Crystal record: RhIn3 (Cmcm)

RhIn3 was built from RhIn3 (P42/mnm) by relaxing it anew from a structure of space group Cmcm.

We optimised the atoms and lattice with plane-wave r2SCAN in VASP, keeping the symmetry. We then ran the hybrid HSE06 (VASP) on the result. For comparison we relaxed it with PBEsol (GPAW) and the machine-learned potential MACE-MPA-0.

Computing times, on virtual CPUs of a shared Intel Xeon server
Method | k-points | One run
r2SCAN (VASP) | 11×11×5 | not given
r2SCAN (GPAW) | 11×11×5 | 6.2 min on 8 CPUs
PBEsol (GPAW) | 11×11×5 | 3 min on 6 CPUs
r2SCAN-L (VASP) | 11×11×5 | not given
HSE06 (VASP) | 10×10×6 | not given
MACE-MPA-0 | n/a | under 1 s on 1 CPU
One run is the wall time to compute the 8-atom cell from scratch, at fixed geometry with those k-points, plus any analysis of its bands, orbitals and charges, which differs between methods. HSE06 (VASP) takes its exact exchange from every second k-point along each axis.

HSE06 tends to make a metal's bands too wide and its moments too large, so a GGA is often nearer to measurement. The density of states is a broadened average over interpolated bands, and can be 20% or more from the value at the Fermi level itself.

The crystal is orthorhombic (Cmcm). Its primitive cell in POSCAR format:
RhIn3
1.0
1.9398 -4.8637 0
1.9398 4.8637 0
0 0 8.8064
Rh In
2 6
Direct
0.7686 0.2314 0.25
0.2314 0.7686 0.75
0.0563 0.9437 0.25
0.9437 0.0563 0.75
0.6431 0.3569 0.5502
0.3569 0.6431 0.4498
0.3569 0.6431 0.0502
0.6431 0.3569 0.9498

At 0 K, MACE-MPA-0 finds no imaginary vibration in a supercell of 64 atoms. In r2SCAN another structure, of space group P42/mnm, lies 39 meV/atom lower.

Method | Formation energy (eV/atom) | Volume per atom (Å³) | Bulk modulus (GPa) | Density of states at E_F (states/eV per atom)
r2SCAN | −0.344 | 20.77 | n/a | 0.33
HSE06 | n/a | n/a | n/a | 0.26
PBEsol | −0.303 | 20.16 | n/a | 0.35
MACE-MPA-0 | −0.266 | 21.12 | 74 | n/a

It has no band gap in r2SCAN, and the states at the Fermi level are mainly Rh d and In p. It has none in HSE06 either.

A sample of this composition has been made, with a cell that fits P42/mnm (Pöttgen et al., 1998).